Relaxed structures: Hf2Mn3Fe

In Hf2Mn3Fe, one Mn atom in 12 was replaced by Mg or Ni. All runs used one cell of 24 atoms, in which the atoms and the lattice relaxed.

Mg substituting for Mn in Hf2Mn3Fe (R-3m), 1 in 12, spin-polarized, relaxed in PBEsol:
{"group": "C2/m", "cell": {"a": 9.871, "b": 9.668, "c": 6.948, "beta": 90.67}, "sites": [["Fe", "4h", 0, 0.2501, 0.5], ["Fe", "4i", 0.2424, 0.5, 0.9949], ["Hf", "4i", 0.1229, 0.5, 0.6202], ["Hf", "4i", 0.1276, 0, 0.6198], ["Hf", "8j", 0.1262, 0.2541, 0.874], ["Mg", "2a", 0, 0, 0], ["Mn", "2b", 0, 0.5, 0], ["Mn", "4f", 0.25, 0.25, 0.5], ["Mn", "8j", 0.1245, 0.3753, 0.249], ["Mn", "8j", 0.1319, 0.1279, 0.2607]]}

Mg substituting for Mn in Hf2Mn3Fe (R-3m), 1 in 12, spin-polarized, relaxed in r2SCAN (doubtful):
{"group": "C2/m", "cell": {"a": 10.073, "b": 10.402, "c": 7.107, "beta": 90.25}, "sites": [["Fe", "4h", 0, 0.2506, 0.5], ["Fe", "4i", 0.2451, 0.5, 0.0018], ["Hf", "4i", 0.1211, 0.5, 0.6281], ["Hf", "4i", 0.1268, 0, 0.6214], ["Hf", "8j", 0.1239, 0.257, 0.8751], ["Mg", "2a", 0, 0, 0], ["Mn", "2b", 0, 0.5, 0], ["Mn", "4f", 0.25, 0.25, 0.5], ["Mn", "8j", 0.1301, 0.3764, 0.2544], ["Mn", "8j", 0.1329, 0.1257, 0.2591]]}

Ni substituting for Mn in Hf2Mn3Fe (R-3m), 1 in 12, spin-polarized, relaxed in PBEsol:
{"group": "C2/m", "cell": {"a": 9.823, "b": 9.561, "c": 6.91, "beta": 90.5}, "sites": [["Fe", "4h", 0, 0.2496, 0.5], ["Fe", "4i", 0.2481, 0.5, 0.9952], ["Hf", "4i", 0.1248, 0.5, 0.6231], ["Hf", "4i", 0.1252, 0, 0.6247], ["Hf", "8j", 0.1242, 0.249, 0.8769], ["Mn", "2b", 0, 0.5, 0], ["Mn", "4f", 0.25, 0.25, 0.5], ["Mn", "8j", 0.1251, 0.3751, 0.2495], ["Mn", "8j", 0.1284, 0.1242, 0.253], ["Ni", "2a", 0, 0, 0]]}

Ni substituting for Mn in Hf2Mn3Fe (R-3m), 1 in 12, spin-polarized, relaxed in r2SCAN (doubtful):
{"group": "C2/m", "cell": {"a": 9.947, "b": 10.261, "c": 7.086, "beta": 90.52}, "sites": [["Fe", "4h", 0, 0.2502, 0.5], ["Fe", "4i", 0.249, 0, 0.9986], ["Hf", "4i", 0.1258, 0, 0.3749], ["Hf", "4i", 0.1272, 0.5, 0.3782], ["Hf", "8j", 0.1267, 0.2475, 0.1277], ["Mn", "2b", 0, 0.5, 0], ["Mn", "4f", 0.25, 0.25, 0.5], ["Mn", "8j", 0.1199, 0.3731, 0.7545], ["Mn", "8j", 0.1216, 0.1256, 0.7535], ["Ni", "2a", 0, 0, 0]]}
